Crystal record: Sb2RuCoO6 (P4mm)

Sb2RuCoO6 was built from Bi2IrFeO6 (P4mm; itself made from Bi2FeCoO6 by substitution) by replacing Fe by Co, then replacing Bi by Sb, then replacing Ir by Ru.

The geometry is from rev-vdW-DF2 (VASP, 520 eV cutoff) under symmetry constraints. Single-point runs followed with r2SCAN+rVV10 (VASP).

Computing times, on virtual CPUs of a shared server
Method | k-points | One run
rev-vdW-DF2 (VASP) | 9×9×4 | 2.4 min on 12 CPUs
r2SCAN+rVV10 (VASP) | 9×9×4 | 17 min on 6 CPUs
One run is the wall time to compute the 10-atom cell from scratch, at fixed geometry with those k-points, plus any analysis of its bands, orbitals and charges, which differs between methods.

A machine-learned potential finds that this structure, once disturbed, distorts and gains at least 115 meV per atom. The density of states is a broadened average over interpolated bands, and can be 20% or more from the value at the Fermi level itself. rev-vdW-DF2 often misses the gap of magnetic compounds like this one. The spins were started parallel, and another order may lie lower.

The crystal is tetragonal (P4mm). Its primitive cell in JSON:
{"lattice_angstrom": [[3.7473, 0.0, 0.0], [0.0, 3.7473, 0.0], [0.0, 0.0, 9.1533]], "species": ["O", "O", "O", "O", "O", "O", "Co", "Ru", "Sb", "Sb"], "fractional": [[0.5, 0.5, 0.1079], [0.5, 0.5, 0.5718], [0.0, 0.5, 0.3748], [0.0, 0.5, 0.8615], [0.5, 0.0, 0.3748], [0.5, 0.0, 0.8615], [0.5, 0.5, 0.7764], [0.5, 0.5, 0.3065], [0.0, 0.0, 0.9872], [0.0, 0.0, 0.5214]]}

Formation energy (eV/atom): rev-vdW-DF2 gives −1.025
Spin moment per atom (μB): rev-vdW-DF2 gives 0.33, r2SCAN+rVV10 gives 0.36
Volume per atom (Å³): rev-vdW-DF2 gives 12.85
Density of states at E_F (states/eV per atom): rev-vdW-DF2 gives 0.60, r2SCAN+rVV10 gives 0.46

It has no band gap in rev-vdW-DF2, and the states at the Fermi level are mainly Co d, Ru d and O p. Local-orbital LDA in the program SIESTA disagrees on the spin moment per atom, giving 0.00 μB. Local-orbital PBE in the program CP2K has no result, as it didn't converge within the allowed steps.